Relaxed structures: GeSb2SeTe3

In a sheet of GeSb2SeTe3, a fraction x of the Se atoms was replaced by S. Every composition used one cell of 14 atoms with 2 of these sites, and the atoms and the in-plane lattice relaxed.

A sheet of Ge2Sb4SeSTe6, relaxed in PBEsol (Quantum ESPRESSO):
14
Lattice="0 -7.1445 0 4.1291 0 0 0 0 23.5527" pbc="T T F"
Te 2.065 -3.559 6.51
Te 0 -0.005 6.545
Ge 0 -4.746 7.947
Ge 2.065 -1.201 7.984
Se 2.065 -5.955 9.805
S 0 -2.375 9.906
Sb 2.065 -3.53 11.249
Sb 0 -0.048 11.26
Te 0 -4.757 13.236
Te 2.065 -1.187 13.297
Sb 2.065 -5.956 15.3
Sb 0 -2.399 15.303
Te 2.065 -3.578 17.069
Te 0 -0.001 17.053

A sheet of GeSb2STe3, relaxed in PBEsol (Quantum ESPRESSO):
14
Lattice="0 -7.121 0 4.1174 0 0 0 0 23.4693" pbc="T T F"
Te 0 -7.115 6.584
Te 2.059 -3.554 6.584
Ge 0 -4.741 8.026
Ge 2.059 -1.18 8.026
S 2.059 -5.933 9.849
S 0 -2.373 9.849
Sb 2.059 -3.562 11.151
Sb 0 -0.001 11.151
Te 0 -4.743 13.163
Te 2.059 -1.183 13.163
Sb 2.059 -5.946 15.206
Sb 0 -2.385 15.206
Te 2.059 -3.565 16.972
Te 0 -0.004 16.972
